Relaxed structures: Ca3Pb

A uniaxial stress strained Ca3Pb along [001]. Positive strain is tensile. The atoms and the rest of the lattice relaxed, so that the only stress is the imposed one.

Ca3Pb (Pm-3m), -1.6% uniaxial strain along [001], relaxed in PBEsol (our DFT code):
{"group": "P4/mmm", "cell": {"a": 5.014, "c": 4.913}, "sites": [["Ca", "1c", 0.5, 0.5, 0], ["Ca", "2e", 0, 0.5, 0.5], ["Pb", "1a", 0, 0, 0]]}

Ca3Pb (Pm-3m), -1.6% uniaxial strain along [001], relaxed in PBE (SIESTA):
{"group": "P4/mmm", "cell": {"a": 5.101, "c": 4.998}, "sites": [["Ca", "1c", 0.5, 0.5, 0], ["Ca", "2e", 0, 0.5, 0.5], ["Pb", "1a", 0, 0, 0]]}

Ca3Pb (Pm-3m), -0.8% uniaxial strain along [001], relaxed in PBEsol (our DFT code):
{"group": "P4/mmm", "cell": {"a": 5.003, "c": 4.953}, "sites": [["Ca", "1c", 0.5, 0.5, 0], ["Ca", "2e", 0, 0.5, 0.5], ["Pb", "1a", 0, 0, 0]]}

Ca3Pb (Pm-3m), -0.8% uniaxial strain along [001], relaxed in r2SCAN (our DFT code):
{"group": "P4/mmm", "cell": {"a": 5.048, "c": 5.001}, "sites": [["Ca", "1c", 0.5, 0.5, 0], ["Ca", "2e", 0, 0.5, 0.5], ["Pb", "1a", 0, 0, 0]]}

Ca3Pb (Pm-3m), -0.8% uniaxial strain along [001], relaxed in PBE (SIESTA):
{"group": "P4/mmm", "cell": {"a": 5.09, "c": 5.039}, "sites": [["Ca", "1c", 0.5, 0.5, 0], ["Ca", "2e", 0, 0.5, 0.5], ["Pb", "1a", 0, 0, 0]]}

Ca3Pb (Pm-3m), +0.8% uniaxial strain along [001], relaxed in PBEsol (our DFT code):
{"group": "P4/mmm", "cell": {"a": 4.983, "c": 5.032}, "sites": [["Ca", "1c", 0.5, 0.5, 0], ["Ca", "2e", 0, 0.5, 0.5], ["Pb", "1a", 0, 0, 0]]}

Ca3Pb (Pm-3m), +0.8% uniaxial strain along [001], relaxed in r2SCAN (our DFT code) (doubtful: differences from other cells or methods may come from unequal k-meshes, smearings or other settings):
{"group": "P4/mmm", "cell": {"a": 5.026, "c": 5.082}, "sites": [["Ca", "1c", 0.5, 0.5, 0], ["Ca", "2e", 0, 0.5, 0.5], ["Pb", "1a", 0, 0, 0]]}

Ca3Pb (Pm-3m), +0.8% uniaxial strain along [001], relaxed in PBE (SIESTA):
{"group": "P4/mmm", "cell": {"a": 5.071, "c": 5.12}, "sites": [["Ca", "1c", 0.5, 0.5, 0], ["Ca", "2e", 0, 0.5, 0.5], ["Pb", "1a", 0, 0, 0]]}

Ca3Pb (Pm-3m), +1.6% uniaxial strain along [001], relaxed in PBEsol (our DFT code):
{"group": "P4/mmm", "cell": {"a": 4.975, "c": 5.072}, "sites": [["Ca", "1c", 0.5, 0.5, 0], ["Ca", "2e", 0, 0.5, 0.5], ["Pb", "1a", 0, 0, 0]]}

Ca3Pb (Pm-3m), +1.6% uniaxial strain along [001], relaxed in r2SCAN (our DFT code) (doubtful: differences from other cells or methods may come from unequal k-meshes, smearings or other settings):
{"group": "P4/mmm", "cell": {"a": 5.019, "c": 5.122}, "sites": [["Ca", "1c", 0.5, 0.5, 0], ["Ca", "2e", 0, 0.5, 0.5], ["Pb", "1a", 0, 0, 0]]}

Ca3Pb (Pm-3m), +1.6% uniaxial strain along [001], relaxed in PBE (SIESTA):
{"group": "P4/mmm", "cell": {"a": 5.062, "c": 5.16}, "sites": [["Ca", "1c", 0.5, 0.5, 0], ["Ca", "2e", 0, 0.5, 0.5], ["Pb", "1a", 0, 0, 0]]}

Ca3Pb (Pm-3m), +1.6% uniaxial strain along [001], other dimensions held, relaxed in PBEsol (our DFT code):
{"group": "P4/mmm", "cell": {"a": 4.992, "c": 5.072}, "sites": [["Ca", "1c", 0.5, 0.5, 0], ["Ca", "2e", 0, 0.5, 0.5], ["Pb", "1a", 0, 0, 0]]}

Ca3Pb (Pm-3m), +1.6% uniaxial strain along [001], other dimensions held, relaxed in r2SCAN (our DFT code) (doubtful: differences from other cells or methods may come from unequal k-meshes, smearings or other settings):
{"group": "P4/mmm", "cell": {"a": 5.041, "c": 5.122}, "sites": [["Ca", "1c", 0.5, 0.5, 0], ["Ca", "2e", 0, 0.5, 0.5], ["Pb", "1a", 0, 0, 0]]}

Ca3Pb (Pm-3m), +1.6% uniaxial strain along [001], other dimensions held, relaxed in PBE (SIESTA):
{"group": "P4/mmm", "cell": {"a": 5.079, "c": 5.16}, "sites": [["Ca", "1c", 0.5, 0.5, 0], ["Ca", "2e", 0, 0.5, 0.5], ["Pb", "1a", 0, 0, 0]]}
